Relaxed structures: Co4RhNiAl6

A uniaxial stress strained Co4RhNiAl6 along [001]. Positive strain is tensile. Indices refer to the conventional cell of the ordered crystal (Imm2). The atoms and the rest of the lattice relaxed, so that the only stress is the imposed one.

Co4RhNiAl6 (Imm2), spin-polarized, relaxed in r2SCAN (doubtful):
{"group": "Imm2", "cell": {"a": 4.066, "b": 5.718, "c": 12.204}, "sites": [["Al", "4d", 0, 0.2425, 0.1686], ["Al", "4d", 0, 0.2507, 0.4966], ["Al", "4d", 0, 0.2565, 0.8349], ["Co", "2a", 0, 0, 0.3346], ["Co", "2b", 0, 0.5, 0.0008], ["Co", "2b", 0, 0.5, 0.3341], ["Co", "2b", 0, 0.5, 0.6648], ["Ni", "2a", 0, 0, 0.9992], ["Rh", "2a", 0, 0, 0.6663]]}

Co4RhNiAl6 (Imm2), -1% uniaxial strain along [001], spin-polarized, relaxed in PBEsol:
{"group": "Imm2", "cell": {"a": 4.041, "b": 5.753, "c": 12.026}, "sites": [["Al", "4d", 0, 0.2419, 0.1678], ["Al", "4d", 0, 0.2523, 0.4968], ["Al", "4d", 0, 0.256, 0.8354], ["Co", "2a", 0, 0, 0.3349], ["Co", "2b", 0, 0.5, 0.0005], ["Co", "2b", 0, 0.5, 0.3332], ["Co", "2b", 0, 0.5, 0.6662], ["Ni", "2a", 0, 0, 0.9991], ["Rh", "2a", 0, 0, 0.6659]]}

Co4RhNiAl6 (Imm2), -1% uniaxial strain along [001], spin-polarized, relaxed in r2SCAN (doubtful):
{"group": "Imm2", "cell": {"a": 4.062, "b": 5.757, "c": 12.08}, "sites": [["Al", "4d", 0, 0.2423, 0.1686], ["Al", "4d", 0, 0.2509, 0.4966], ["Al", "4d", 0, 0.2569, 0.8349], ["Co", "2a", 0, 0, 0.3348], ["Co", "2b", 0, 0.5, 0.0009], ["Co", "2b", 0, 0.5, 0.3341], ["Co", "2b", 0, 0.5, 0.6647], ["Ni", "2a", 0, 0, 0.9989], ["Rh", "2a", 0, 0, 0.6664]]}

Co4RhNiAl6 (Imm2), -0.5% uniaxial strain along [001], spin-polarized, relaxed in PBEsol:
{"group": "Imm2", "cell": {"a": 4.045, "b": 5.73, "c": 12.087}, "sites": [["Al", "4d", 0, 0.2419, 0.1679], ["Al", "4d", 0, 0.2523, 0.4968], ["Al", "4d", 0, 0.2558, 0.8354], ["Co", "2a", 0, 0, 0.3349], ["Co", "2b", 0, 0.5, 0.0005], ["Co", "2b", 0, 0.5, 0.3331], ["Co", "2b", 0, 0.5, 0.6663], ["Ni", "2a", 0, 0, 0.9992], ["Rh", "2a", 0, 0, 0.6658]]}

Co4RhNiAl6 (Imm2), -0.5% uniaxial strain along [001], spin-polarized, relaxed in r2SCAN (doubtful):
{"group": "Imm2", "cell": {"a": 4.064, "b": 5.736, "c": 12.141}, "sites": [["Al", "4d", 0, 0.2424, 0.1686], ["Al", "4d", 0, 0.2508, 0.4966], ["Al", "4d", 0, 0.2567, 0.8349], ["Co", "2a", 0, 0, 0.3347], ["Co", "2b", 0, 0.5, 0.0009], ["Co", "2b", 0, 0.5, 0.3341], ["Co", "2b", 0, 0.5, 0.6647], ["Ni", "2a", 0, 0, 0.9991], ["Rh", "2a", 0, 0, 0.6663]]}

Co4RhNiAl6 (Imm2), +0.5% uniaxial strain along [001], spin-polarized, relaxed in PBEsol:
{"group": "Imm2", "cell": {"a": 4.05, "b": 5.689, "c": 12.208}, "sites": [["Al", "4d", 0, 0.2419, 0.168], ["Al", "4d", 0, 0.2524, 0.4968], ["Al", "4d", 0, 0.2553, 0.8353], ["Co", "2a", 0, 0, 0.335], ["Co", "2b", 0, 0.5, 0.0004], ["Co", "2b", 0, 0.5, 0.3329], ["Co", "2b", 0, 0.5, 0.6665], ["Ni", "2a", 0, 0, 0.9994], ["Rh", "2a", 0, 0, 0.6656]]}

Co4RhNiAl6 (Imm2), +0.5% uniaxial strain along [001], spin-polarized, relaxed in r2SCAN (doubtful):
{"group": "Imm2", "cell": {"a": 4.067, "b": 5.703, "c": 12.263}, "sites": [["Al", "4d", 0, 0.2425, 0.1687], ["Al", "4d", 0, 0.2506, 0.4965], ["Al", "4d", 0, 0.2563, 0.8349], ["Co", "2a", 0, 0, 0.3345], ["Co", "2b", 0, 0.5, 0.0008], ["Co", "2b", 0, 0.5, 0.3341], ["Co", "2b", 0, 0.5, 0.6647], ["Ni", "2a", 0, 0, 0.9994], ["Rh", "2a", 0, 0, 0.6662]]}

Co4RhNiAl6 (Imm2), +1% uniaxial strain along [001], spin-polarized, relaxed in PBEsol:
{"group": "Imm2", "cell": {"a": 4.051, "b": 5.673, "c": 12.269}, "sites": [["Al", "4d", 0, 0.2419, 0.168], ["Al", "4d", 0, 0.2524, 0.4968], ["Al", "4d", 0, 0.2551, 0.8353], ["Co", "2a", 0, 0, 0.3351], ["Co", "2b", 0, 0.5, 0.0003], ["Co", "2b", 0, 0.5, 0.3328], ["Co", "2b", 0, 0.5, 0.6666], ["Ni", "2a", 0, 0, 0.9995], ["Rh", "2a", 0, 0, 0.6655]]}

Co4RhNiAl6 (Imm2), +1% uniaxial strain along [001], spin-polarized, relaxed in r2SCAN (doubtful):
{"group": "Imm2", "cell": {"a": 4.067, "b": 5.691, "c": 12.324}, "sites": [["Al", "4d", 0, 0.2426, 0.1687], ["Al", "4d", 0, 0.2505, 0.4965], ["Al", "4d", 0, 0.2562, 0.8349], ["Co", "2a", 0, 0, 0.3344], ["Co", "2b", 0, 0.5, 0.0008], ["Co", "2b", 0, 0.5, 0.3341], ["Co", "2b", 0, 0.5, 0.6647], ["Ni", "2a", 0, 0, 0.9995], ["Rh", "2a", 0, 0, 0.6662]]}

Co4RhNiAl6 (Imm2), +1% uniaxial strain along [001], other dimensions held, spin-polarized, relaxed in PBEsol:
{"group": "Imm2", "cell": {"a": 4.048, "b": 5.708, "c": 12.269}, "sites": [["Al", "4d", 0, 0.2419, 0.168], ["Al", "4d", 0, 0.2522, 0.4968], ["Al", "4d", 0, 0.2552, 0.8353], ["Co", "2a", 0, 0, 0.335], ["Co", "2b", 0, 0.5, 0.0003], ["Co", "2b", 0, 0.5, 0.333], ["Co", "2b", 0, 0.5, 0.6665], ["Ni", "2a", 0, 0, 0.9994], ["Rh", "2a", 0, 0, 0.6656]]}

Co4RhNiAl6 (Imm2), +1% uniaxial strain along [001], other dimensions held, spin-polarized, relaxed in r2SCAN (doubtful):
{"group": "Imm2", "cell": {"a": 4.065, "b": 5.72, "c": 12.324}, "sites": [["Al", "4d", 0, 0.2425, 0.1687], ["Al", "4d", 0, 0.2505, 0.4965], ["Al", "4d", 0, 0.2563, 0.8349], ["Co", "2a", 0, 0, 0.3345], ["Co", "2b", 0, 0.5, 0.0008], ["Co", "2b", 0, 0.5, 0.3342], ["Co", "2b", 0, 0.5, 0.6647], ["Ni", "2a", 0, 0, 0.9994], ["Rh", "2a", 0, 0, 0.6662]]}
